Hexagonal ScCoGe from first principles

The starting structure is a calculated one from the Open Quantum Materials Database.

Method
We optimised the atoms and lattice with plane-wave PBEsol in our DFT code, keeping the symmetry. We then ran the hybrid HSE06 (our DFT code) and OFR2 (VASP) on the result. For comparison we relaxed it with the machine-learned potential MACE-MPA-0.

Computing times, on virtual CPUs of a shared AMD EPYC server
Method | k-points | One run
PBEsol (our DFT code) | 6×6×8 | 32 s on 1 CPU
OFR2 (VASP) | 6×6×8 | not given
r2SCAN (our DFT code) | 6×6×8 | 37 s on 1 CPU
HSE06 (our DFT code) | 6×6×8 | 69 s on 6 CPUs
HSE12s (our DFT code) | 6×6×8 | 84 s on 6 CPUs
MACE-MPA-0 | n/a | under 1 s on 1 CPU
One run is the wall time to compute the 9-atom cell from scratch, at fixed geometry with those k-points, plus any analysis of its bands, orbitals and charges, which differs between methods.

The properties listed below are for a state with no moment on Co. HSE06 tends to make a metal's bands too wide and its moments too large, so a GGA is often nearer to measurement. OFR2 is an orbital-free form of r2SCAN, made for metals, which takes the density's Laplacian in place of the kinetic energy density. The density of states is a broadened average over interpolated bands, and can be 20% or more from the value at the Fermi level itself.

Structure
data_ScCoGe
_symmetry_space_group_name_H-M 'P-62m'
_symmetry_Int_Tables_number 189
_cell_length_a 6.365
_cell_length_b 6.365
_cell_length_c 3.777
_cell_angle_alpha 90
_cell_angle_beta 90
_cell_angle_gamma 120
loop_
_atom_site_label
_atom_site_fract_x
_atom_site_fract_y
_atom_site_fract_z
Sc1 0 0.5774 0
Co1 0 0.235 0.5
Ge1 0 0 0
Ge2 0.3333 0.6667 0.5

Stability
At 0 K, PBEsol finds no imaginary vibration at the zone centre.

Properties
Property | Method and value
Formation energy (eV/atom) | PBEsol gives −0.744, MACE-MPA-0 gives −0.690
Volume per atom (Å³) | PBEsol gives 14.72, MACE-MPA-0 gives 15.36
Bulk modulus (GPa) | PBEsol gives 146, MACE-MPA-0 gives 128
Density of states at E_F (states/eV per atom) | PBEsol gives 0.56, HSE06 gives 0.24, OFR2 gives 0.50
Shear modulus (GPa) | PBEsol gives 79, MACE-MPA-0 gives 60
Debye temperature from elasticity (K) | PBEsol gives 467, MACE-MPA-0 gives 411
Highest phonon at Γ (cm⁻¹) | PBEsol gives 313, MACE-MPA-0 gives 286

It has no band gap in PBEsol. It has none in HSE06 or HSE12s either.

Experiment
A sample of this composition has been made, with a cell that fits Pnma (Heying et al., 2015).